Relaxed structures: GaS

The amount of As in a sheet of strained GaS was varied, by putting it in place of one S atom in cells of 36, 16 and 8 atoms. In each cell the atoms relaxed at a fixed lattice.

A sheet of GaS, under +1.2% of biaxial strain in its plane, relaxed in PBE (GPAW):
4
Lattice="3.6804 0 0 -1.8402 3.1873 0 0 0 17.6405" pbc="T T F"
S 1.84 1.062 6.507
Ga 0 0 7.584
Ga 0 0 10.057
S 0 2.125 11.133

As substituting for S in a sheet of GaS, under +1.2% of biaxial strain in its plane, 5.56% As, spin-polarized, relaxed in PBE (GPAW):
36
Lattice="11.0411 0 0 -5.5205 9.5619 0 0 0 17.6405" pbc="T T F"
As 1.84 1.062 6.464
S 5.57 1.06 6.518
S 9.151 1.06 6.518
S 7.361 4.25 6.482
S -0.023 4.294 6.518
S 3.703 4.294 6.518
S -1.813 7.395 6.518
S 1.84 7.437 6.546
S 5.493 7.395 6.518
Ga 1.84 3.237 7.534
Ga -1.797 9.537 7.534
Ga 5.478 9.537 7.534
Ga 5.531 3.193 7.574
Ga 9.19 3.193 7.574
Ga 0.004 6.377 7.623
Ga 3.677 6.377 7.623
Ga 7.361 6.362 7.574
Ga 1.84 9.558 7.623
Ga 1.84 3.221 10.037
Ga 5.539 3.198 10.045
Ga 9.183 3.198 10.045
Ga 7.361 6.354 10.045
Ga -1.811 9.545 10.037
Ga 5.491 9.545 10.037
Ga 0.004 6.377 10.092
Ga 3.676 6.377 10.092
Ga 1.84 9.557 10.092
S 0.002 2.123 11.076
S 3.678 2.123 11.076
S 7.361 2.132 11.148
S -1.846 5.309 11.148
S 5.526 5.309 11.148
S -3.68 8.502 11.076
S 1.84 5.314 11.179
S 0.002 8.498 11.179
S 3.678 8.498 11.179

As substituting for S in a sheet of GaS, under +1.2% of biaxial strain in its plane, 12.5% As, spin-polarized, relaxed in PBE (GPAW):
16
Lattice="7.3607 0 0 -3.6804 6.3746 0 0 0 17.6405" pbc="T T F"
As 1.84 1.062 6.481
S 5.521 1.055 6.528
S 0.006 4.253 6.528
S 3.674 4.253 6.528
Ga -1.84 3.187 7.57
Ga 1.84 3.207 7.57
Ga 0.017 6.365 7.57
Ga 3.663 6.365 7.57
Ga -1.84 3.187 10.033
Ga 1.84 3.207 10.068
Ga 0.018 6.364 10.068
Ga 3.663 6.364 10.068
S -0.001 2.126 11.117
S 3.682 2.126 11.117
S -1.84 5.311 11.117
S 1.84 5.312 11.193

As substituting for S in a sheet of GaS, under +1.2% of biaxial strain in its plane, 25% As, spin-polarized, relaxed in PBE (GPAW):
8
Lattice="-5.5205 3.1873 0 -1.8402 -3.1873 0 0 0 17.6405" pbc="T T F"
As -5.531 1.068 6.348
S -1.838 1.061 6.585
Ga -3.706 0.015 7.571
Ga -0.013 0.007 7.595
Ga -3.664 -0.009 10.05
Ga -5.511 3.182 10.105
S -3.665 2.116 11.136
S -1.834 -1.066 11.171
